Relaxed structures: TaNb2C3

In TaNb2C3, one Nb atom in 8 was replaced by V, Mo or Sb. All runs used one cell of 24 atoms, in which the atoms and the lattice relaxed.

V substituting for Nb in TaNb2C3 (P-3m1), 1 in 8, relaxed in PBEsol (VASP):
{"group": "P3m1", "cell": {"a": 6.262, "c": 7.657}, "sites": [["C", "1a", 0, 0, 0.6649], ["C", "1b", "1/3", "2/3", 0], ["C", "1c", "2/3", "1/3", 0.335], ["C", "3d", 0.0001, 0.5, 0.665], ["C", "3d", 0.1641, 0.3282, 0.3312], ["C", "3d", 0.3275, 0.1637, 0.0042], ["Nb", "1c", "2/3", "1/3", 0.8329], ["Nb", "3d", 0.1649, 0.3298, 0.837], ["Nb", "3d", 0.5, 0.0001, 0.1658], ["Ta", "1b", "1/3", "2/3", 0.5016], ["Ta", "3d", 0.3306, 0.1653, 0.4973], ["V", "1a", 0, 0, 0.1641]]}

Mo substituting for Nb in TaNb2C3 (P-3m1), 1 in 8, relaxed in PBEsol (VASP):
{"group": "P3m1", "cell": {"a": 6.275, "c": 7.688}, "sites": [["C", "1a", 0, 0, 0.6651], ["C", "1b", "1/3", "2/3", 0.0003], ["C", "1c", "2/3", "1/3", 0.3348], ["C", "3d", 0, 0.5, 0.6649], ["C", "3d", 0.1665, 0.333, 0.334], ["C", "3d", 0.3333, 0.1666, 0.0011], ["Mo", "1a", 0, 0, 0.1644], ["Nb", "1c", "2/3", "1/3", 0.8312], ["Nb", "3d", 0.0003, 0.5002, 0.166], ["Nb", "3d", 0.1656, 0.3312, 0.8368], ["Ta", "1b", "1/3", "2/3", 0.5028], ["Ta", "3d", 0.3314, 0.1657, 0.4977]]}

Sb substituting for Nb in TaNb2C3 (P-3m1), 1 in 8, relaxed in PBEsol (VASP):
{"group": "P3m1", "cell": {"a": 6.351, "c": 7.711}, "sites": [["C", "1a", 0, 0, 0.6654], ["C", "1b", "1/3", "2/3", 0.0027], ["C", "1c", "2/3", "1/3", 0.3333], ["C", "3d", 0.1675, 0.3349, 0.3375], ["C", "3d", 0.3358, 0.1679, 0.9983], ["C", "3d", 0.5002, 0.0004, 0.6646], ["Nb", "1c", "2/3", "1/3", 0.825], ["Nb", "3d", 0.0001, 0.5, 0.1653], ["Nb", "3d", 0.1711, 0.3422, 0.8294], ["Sb", "1a", 0, 0, 0.1649], ["Ta", "1b", "1/3", "2/3", 0.5091], ["Ta", "3d", 0.3395, 0.1698, 0.5049]]}
